Relaxed structures: GdAu2Li

In GdAu2Li, every Li atom was replaced by Mg or Pb. Each began in the structure of GdAu2Li, and the atoms and the lattice relaxed within its symmetry.

GdAu2Li (Fm-3m), spin-polarized, unstable to distortion according to a learned potential, relaxed in PBEsol:
{"group": "Fm-3m", "cell": {"a": 6.818}, "sites": [["Au", "8c", 0.25, 0.25, 0.25], ["Gd", "4a", 0, 0, 0], ["Li", "4b", 0, 0, 0.5]]}

GdAu2Li (Fm-3m), spin-polarized, unstable to distortion according to a learned potential, relaxed in r2SCAN:
{"group": "Fm-3m", "cell": {"a": 6.892}, "sites": [["Au", "8c", 0.25, 0.25, 0.25], ["Gd", "4a", 0, 0, 0], ["Li", "4b", 0, 0, 0.5]]}

GdAu2Li (Fm-3m), spin-polarized, unstable to distortion according to a learned potential, relaxed in HSE06:
{"group": "Fm-3m", "cell": {"a": 6.928}, "sites": [["Au", "8c", 0.25, 0.25, 0.25], ["Gd", "4a", 0, 0, 0], ["Li", "4b", 0, 0, 0.5]]}

GdAu2Mg (Fm-3m), spin-polarized, relaxed in r2SCAN:
{"group": "Fm-3m", "cell": {"a": 6.948}, "sites": [["Au", "8c", 0.25, 0.25, 0.25], ["Gd", "4a", 0, 0, 0], ["Mg", "4b", 0, 0, 0.5]]}

GdAu2Mg (Fm-3m), spin-polarized, relaxed in HSE06:
{"group": "Fm-3m", "cell": {"a": 6.979}, "sites": [["Au", "8c", 0.25, 0.25, 0.25], ["Gd", "4a", 0, 0, 0], ["Mg", "4b", 0, 0, 0.5]]}

GdAu2Pb (Fm-3m), spin-polarized, relaxed in r2SCAN:
{"group": "Fm-3m", "cell": {"a": 7.142}, "sites": [["Au", "8c", 0.25, 0.25, 0.25], ["Gd", "4a", 0, 0, 0], ["Pb", "4b", 0, 0, 0.5]]}

GdAu2Pb (Fm-3m), spin-polarized, relaxed in HSE06:
{"group": "Fm-3m", "cell": {"a": 7.147}, "sites": [["Au", "8c", 0.25, 0.25, 0.25], ["Gd", "4a", 0, 0, 0], ["Pb", "4b", 0, 0, 0.5]]}

GdAu2Mg (Fm-3m), held on the lattice of GdAu2Li, spin-polarized, relaxed in PBEsol:
{"group": "Fm-3m", "cell": {"a": 6.818}, "sites": [["Au", "8c", 0.25, 0.25, 0.25], ["Gd", "4a", 0, 0, 0], ["Mg", "4b", 0, 0, 0.5]]}

GdAu2Mg (Fm-3m), held on the lattice of GdAu2Li, spin-polarized, relaxed in r2SCAN:
{"group": "Fm-3m", "cell": {"a": 6.892}, "sites": [["Au", "8c", 0.25, 0.25, 0.25], ["Gd", "4a", 0, 0, 0], ["Mg", "4b", 0, 0, 0.5]]}

GdAu2Mg (Fm-3m), held on the lattice of GdAu2Li, spin-polarized, relaxed in HSE06:
{"group": "Fm-3m", "cell": {"a": 6.927}, "sites": [["Au", "8c", 0.25, 0.25, 0.25], ["Gd", "4a", 0, 0, 0], ["Mg", "4b", 0, 0, 0.5]]}
